Relaxed structures: Ta2Ni3Zn

Films of Ta2Ni3Zn with (10-10) faces were cut to different thicknesses. Each has the bulk's composition, and bare surfaces. Indices refer to the conventional cell of the ordered crystal (P63/mmc). The in-plane lattice was held at the bulk's, and all atoms relaxed.

Ta2Ni3Zn (P63/mmc), relaxed in PBEsol:
{"group": "P6_3/mmc", "cell": {"a": 4.83, "c": 7.653}, "sites": [["Ni", "6h", 0.1716, 0.3431, 0.75], ["Ta", "4f", "1/3", "2/3", 0.0554], ["Zn", "2a", 0, 0, 0]]}

The (10-10) surface of Ta2Ni3Zn (P63/mmc), 4.2 Å film, relaxed in r2SCAN:
12
Lattice="4.8479 0 0 0 7.6882 0 0 0 15.871" pbc="T T F"
Ni 2.424 1.922 6.486
Ta 0 0.418 6.745
Ta 0 3.426 6.745
Ni 1.155 5.766 7.308
Ni 3.693 5.766 7.308
Zn 2.424 0 7.936
Zn 2.424 3.844 7.936
Ni 1.155 1.922 8.563
Ni 3.693 1.922 8.563
Ta 0 4.262 9.126
Ta 0 7.27 9.126
Ni 2.424 5.766 9.385

The (10-10) surface of Ta2Ni3Zn (P63/mmc), 4.2 Å film, relaxed in PBEsol:
12
Lattice="4.8304 0 0 0 7.6527 0 0 0 15.871" pbc="T T F"
Ni 2.415 1.913 6.48
Ta 0 0.44 6.751
Ta 0 3.386 6.751
Ni 1.153 5.739 7.299
Ni 3.678 5.739 7.299
Zn 2.415 0 7.936
Zn 2.415 3.826 7.936
Ni 1.153 1.913 8.572
Ni 3.678 1.913 8.572
Ta 0 4.267 9.12
Ta 0 7.212 9.12
Ni 2.415 5.739 9.391

The (10-10) surface of Ta2Ni3Zn (P63/mmc), 8.4 Å film, relaxed in r2SCAN:
24
Lattice="4.8479 0 0 0 7.6882 0 0 0 20.0544" pbc="T T F"
Ni 2.424 1.922 6.494
Ta 0 0.476 6.726
Ta 0 3.369 6.726
Ni 1.139 5.766 7.256
Ni 3.709 5.766 7.256
Zn 2.424 3.857 7.883
Zn 2.424 7.675 7.883
Ni 1.187 1.922 8.635
Ni 3.661 1.922 8.635
Ta 0 4.286 9.32
Ta 0 7.247 9.32
Ni 2.424 5.766 9.375
Ta 2.424 0.441 10.734
Ni 0 1.922 10.679
Ta 2.424 3.403 10.734
Ni 1.237 5.766 11.42
Ni 3.611 5.766 11.42
Zn 0 0.013 12.171
Zn 0 3.831 12.171
Ni 1.285 1.922 12.798
Ni 3.563 1.922 12.798
Ta 2.424 4.32 13.328
Ta 2.424 7.213 13.328
Ni 0 5.766 13.561

The (10-10) surface of Ta2Ni3Zn (P63/mmc), 8.4 Å film, relaxed in PBEsol:
24
Lattice="4.8304 0 0 0 7.6527 0 0 0 20.0544" pbc="T T F"
Ni 2.415 1.913 6.493
Ta 0 0.481 6.737
Ta 0 3.345 6.737
Ni 1.134 5.739 7.261
Ni 3.696 5.739 7.261
Zn 2.415 3.839 7.888
Zn 2.415 7.64 7.888
Ni 1.182 1.913 8.639
Ni 3.648 1.913 8.639
Ta 0 4.267 9.329
Ta 0 7.212 9.329
Ni 2.415 5.739 9.375
Ta 2.415 0.44 10.725
Ni 0 1.913 10.679
Ta 2.415 3.386 10.725
Ni 1.233 5.739 11.416
Ni 3.597 5.739 11.416
Zn 0 0.012 12.167
Zn 0 3.814 12.167
Ni 1.281 1.913 12.793
Ni 3.55 1.913 12.793
Ta 2.415 4.307 13.317
Ta 2.415 7.172 13.317
Ni 0 5.739 13.562

The (10-10) surface of Ta2Ni3Zn (P63/mmc), 12.6 Å film, relaxed in r2SCAN:
36
Lattice="4.8479 0 0 0 7.6882 0 0 0 24.2378" pbc="T T F"
Ni 2.424 1.922 6.488
Ta 0 0.465 6.715
Ta 0 3.379 6.715
Ni 1.14 5.766 7.242
Ni 3.708 5.766 7.242
Zn 2.424 3.857 7.877
Zn 2.424 7.675 7.877
Ni 1.184 1.922 8.626
Ni 3.664 1.922 8.626
Ta 0 4.269 9.311
Ta 0 7.263 9.311
Ni 2.424 5.766 9.36
Ta 2.424 0.421 10.725
Ni 0 1.922 10.66
Ta 2.424 3.423 10.725
Ni 1.245 5.766 11.405
Ni 3.603 5.766 11.405
Zn 0 0 12.119
Zn 0 3.844 12.119
Ni 1.245 1.922 12.833
Ni 3.603 1.922 12.833
Ta 2.424 4.266 13.513
Ta 2.424 7.267 13.513
Ni 0 5.766 13.578
Ta 0 0.425 14.927
Ni 2.424 1.922 14.878
Ta 0 3.419 14.927
Ni 1.184 5.766 15.612
Ni 3.664 5.766 15.612
Zn 2.424 0.013 16.361
Zn 2.424 3.831 16.361
Ni 1.14 1.922 16.996
Ni 3.708 1.922 16.996
Ta 0 4.309 17.523
Ta 0 7.223 17.523
Ni 2.424 5.766 17.749

The (10-10) surface of Ta2Ni3Zn (P63/mmc), 12.6 Å film, relaxed in PBEsol:
36
Lattice="4.8304 0 0 0 7.6527 0 0 0 24.2378" pbc="T T F"
Ni 2.415 1.913 6.494
Ta 0 0.47 6.733
Ta 0 3.356 6.733
Ni 1.134 5.739 7.254
Ni 3.696 5.739 7.254
Zn 2.415 3.838 7.889
Zn 2.415 7.641 7.889
Ni 1.179 1.913 8.636
Ni 3.651 1.913 8.636
Ta 0 4.25 9.328
Ta 0 7.229 9.328
Ni 2.415 5.739 9.367
Ta 2.415 0.42 10.73
Ni 0 1.913 10.665
Ta 2.415 3.406 10.73
Ni 1.241 5.739 11.408
Ni 3.59 5.739 11.408
Zn 0 0 12.119
Zn 0 3.826 12.119
Ni 1.241 1.913 12.83
Ni 3.59 1.913 12.83
Ta 2.415 4.246 13.508
Ta 2.415 7.233 13.508
Ni 0 5.739 13.573
Ta 0 0.424 14.91
Ni 2.415 1.913 14.871
Ta 0 3.403 14.91
Ni 1.179 5.739 15.602
Ni 3.651 5.739 15.602
Zn 2.415 0.012 16.349
Zn 2.415 3.814 16.349
Ni 1.134 1.913 16.983
Ni 3.696 1.913 16.983
Ta 0 4.296 17.504
Ta 0 7.183 17.504
Ni 2.415 5.739 17.743
